Computed properties of Ca4AgSnN2 (Amm2)

The starting structure is a calculated one from the Open Quantum Materials Database.

Method
VASP relaxed the cell in r2SCAN, with PBE PAW potentials (N, Ca_sv, Ag, Sn_d), a 520 eV cutoff, Gaussian smearing of 0.1 eV. A copy was also relaxed with PBEsol (VASP) and the machine-learned potential PET-OMAD-S.

Computing times, on virtual CPUs of a shared Intel Xeon server
Method | k-points | One run
r2SCAN (VASP) | 10×8×10 | not given
r2SCAN (GPAW) | 10×8×10 | 54 min on 8 CPUs
PBEsol (VASP) | 10×8×10 | not given
r2SCAN-L (VASP) | 10×8×10 | not given
LAK (VASP) | 10×8×10 | not given
PET-OMAD-S | n/a | under 1 s on 1 CPU
One run is the wall time to compute the 8-atom cell from scratch, at fixed geometry with those k-points, plus any analysis of its bands, orbitals and charges, which differs between methods.

The density of states is a broadened average over interpolated bands, and can be 20% or more from the value at the Fermi level itself.

Properties
Method | Formation energy (eV/atom) | Volume per atom (Å³) | Bulk modulus (GPa) | Density of states at E_F (states/eV per atom)
r2SCAN | −0.800 | 21.36 | n/a | 0.24
PBEsol | −0.758 | 20.66 | n/a | 0.30
PET-OMAD-S | −0.764 | 20.54 | 50 | n/a

It has no band gap in r2SCAN.

Stability
At 0 K, PET-OMAD-S finds it unstable, with imaginary vibration in a supercell of 64 atoms (down to 70i cm⁻¹).

Structure
The crystal is orthorhombic (Amm2). Its primitive cell in extended XYZ format, in Å:
8
Lattice="0 -3.5469 0 0 0 -4.9626 9.7069 1.7735 0" pbc="T T T"
N 8.088 0 0
N 0.425 0 -2.481
Ca 9.692 -1.773 0
Ca 6.471 -1.773 0
Ca 2.012 -1.773 -2.481
Ca 8.449 0 -2.481
Ag 3.67 0 0
Sn 4.869 0 -2.481